Relaxed structures: BaSrTiO4

In BaSrTiO4, every Sr atom was replaced by Ca or Pb. Each began in the structure of BaSrTiO4, and the atoms and the lattice relaxed within its symmetry.

BaCaTiO4 (I4mm), held on the lattice of BaSrTiO4, relaxed in PBEsol (VASP):
{"group": "I4mm", "cell": {"a": 3.938, "c": 12.949}, "sites": [["Ba", "2a", 0, 0, 0.6506], ["Ca", "2a", 0, 0, 0.37], ["O", "2a", 0, 0, 0.152], ["O", "2a", 0, 0, 0.8472], ["O", "4b", 0, 0.5, 0.4917], ["Ti", "2a", 0, 0, 0.9968]]}
